Relaxed structures: In3PAsSb

One point defect at a time was put into In3PAsSb: As vacancy (site 2 of 2); P-on-As antisite (site 2 of 2). The perfect cell has 24 atoms. Its lattice was held, and the atoms relaxed.

In3PAsSb (Pm), relaxed in r2SCAN (VASP):
{"group": "Pm", "cell": {"a": 7.59, "b": 4.375, "c": 10.712, "beta": 90.08}, "sites": [["As", "1b", 0.163, 0.5, 0.3339], ["As", "1b", 0.8378, 0.5, 0.6777], ["In", "1a", 0.0082, 0, 0.7573], ["In", "1a", 0.3177, 0, 0.4202], ["In", "1a", 0.6886, 0, 0.0747], ["In", "1b", 0.1502, 0.5, 0.086], ["In", "1b", 0.4902, 0.5, 0.7296], ["In", "1b", 0.8478, 0.5, 0.4323], ["P", "1a", 0.0078, 0, 0.0001], ["P", "1a", 0.3257, 0, 0.6604], ["Sb", "1a", 0.6675, 0, 0.3367], ["Sb", "1b", 0.4955, 0.5, 0.9911]]}

In3PAsSb (Pm), relaxed in PBEsol (VASP):
{"group": "Pm", "cell": {"a": 7.555, "b": 4.356, "c": 10.662, "beta": 90.09}, "sites": [["As", "1b", 0.163, 0.5, 0.3338], ["As", "1b", 0.8375, 0.5, 0.6781], ["In", "1a", 0.0085, 0, 0.7573], ["In", "1a", 0.3177, 0, 0.4203], ["In", "1a", 0.6891, 0, 0.0745], ["In", "1b", 0.1501, 0.5, 0.0859], ["In", "1b", 0.4898, 0.5, 0.7296], ["In", "1b", 0.8475, 0.5, 0.4324], ["P", "1a", 0.0084, 0, 0], ["P", "1a", 0.3257, 0, 0.6606], ["Sb", "1a", 0.6673, 0, 0.3365], ["Sb", "1b", 0.4954, 0.5, 0.9911]]}

A neutral As vacancy (site 2 of 2) in In3PAsSb (Pm), 24-atom cell, relaxed in r2SCAN (VASP):
23
Lattice="0 -8.7501 0 7.5904 -4.3751 0.0054 0.0077 4.3751 10.7124" pbc="T T T"
In 2.344 -8.74 0.844
In 2.344 -4.385 0.844
In 6.435 -10.938 0.933
In 6.437 -6.563 0.91
As 6.365 -6.563 3.563
As 6.647 -10.938 3.667
Sb 2.511 -8.616 3.681
Sb 2.511 -4.509 3.681
In 5.222 -8.832 4.419
In 5.222 -4.294 4.419
In 1.214 -2.188 4.516
In 1.297 -6.563 5.39
P 5.089 -8.753 7.013
P 5.089 -4.373 7.013
As 1.247 -2.188 7.173
In 3.711 -6.563 7.609
In 3.887 -2.188 7.805
In 7.445 -8.675 8.06
In 7.445 -4.45 8.06
Sb 3.78 -6.563 10.535
Sb 3.819 -2.188 10.606
P 7.534 -4.367 10.666
P 7.534 -0.008 10.666

A neutral As vacancy (site 2 of 2) in In3PAsSb (Pm), 24-atom cell, relaxed in PBEsol (VASP):
23
Lattice="0 -8.7123 0 7.5548 -4.3562 0.0062 0.0087 4.3562 10.6618" pbc="T T T"
In 6.422 -10.89 0.913
In 2.314 -8.688 0.861
In 6.42 -6.534 0.887
In 2.314 -4.38 0.861
As 6.347 -6.534 3.53
As 6.656 -10.89 3.647
Sb 2.458 -8.468 3.692
Sb 2.458 -4.6 3.692
In 5.188 -8.798 4.375
In 5.188 -4.271 4.375
In 1.249 -2.178 4.452
In 1.187 -6.534 5.633
P 5.069 -8.711 6.965
P 5.069 -4.358 6.965
As 1.252 -2.178 7.106
In 3.725 -6.534 7.609
In 3.87 -2.178 7.74
In 7.447 -8.676 7.969
In 7.447 -4.393 7.969
Sb 3.761 -6.534 10.522
Sb 3.808 -2.178 10.538
P 7.499 -4.347 10.579
P 7.499 -0.009 10.579

A neutral P-on-As antisite (site 2 of 2) in In3PAsSb (Pm), 24-atom cell, relaxed in r2SCAN (VASP):
24
Lattice="0 -8.7501 0 7.5904 -4.3751 0.0054 0.0077 4.3751 10.7124" pbc="T T T"
In 2.364 -8.742 0.813
In 2.364 -4.383 0.813
In 6.462 -10.938 0.907
In 6.453 -6.563 0.925
As 6.371 -10.938 3.58
As 6.354 -6.563 3.58
Sb 2.52 -4.389 3.624
Sb 2.52 0.014 3.624
In 5.181 -8.754 4.503
In 5.181 -4.371 4.503
In 1.16 -2.188 4.627
In 1.156 -6.563 4.698
P 5.121 -8.746 7.079
P 5.121 -4.379 7.079
As 1.234 -2.188 7.257
P 1.231 2.188 7.26
In 3.823 -6.563 7.819
In 3.873 -2.188 7.808
In 7.557 -8.788 8.095
In 7.557 -4.337 8.095
Sb 3.83 -6.563 10.628
Sb 3.84 -2.188 10.613
P 7.547 -4.367 10.703
P 7.547 -0.008 10.703

A neutral P-on-As antisite (site 2 of 2) in In3PAsSb (Pm), 24-atom cell, relaxed in PBEsol (VASP):
24
Lattice="0 -8.7123 0 7.5548 -4.3562 0.0062 0.0087 4.3562 10.6618" pbc="T T T"
In 2.35 -8.703 0.807
In 2.35 -4.366 0.807
In 6.433 -10.89 0.902
In 6.424 -6.534 0.92
As 6.343 -10.89 3.562
As 6.325 -6.534 3.563
Sb 2.509 -4.371 3.605
Sb 2.509 0.015 3.605
In 5.157 -8.717 4.483
In 5.157 -4.351 4.483
In 1.157 -2.178 4.606
In 1.153 -6.534 4.681
P 5.097 -8.707 7.048
P 5.097 -4.361 7.048
As 1.231 -2.178 7.228
P 1.228 2.178 7.232
In 3.806 -6.534 7.782
In 3.86 -2.178 7.769
In 7.521 -8.752 8.057
In 7.521 -4.317 8.057
Sb 3.813 -6.534 10.58
Sb 3.824 -2.178 10.562
P 7.508 -4.348 10.651
P 7.508 -0.008 10.651
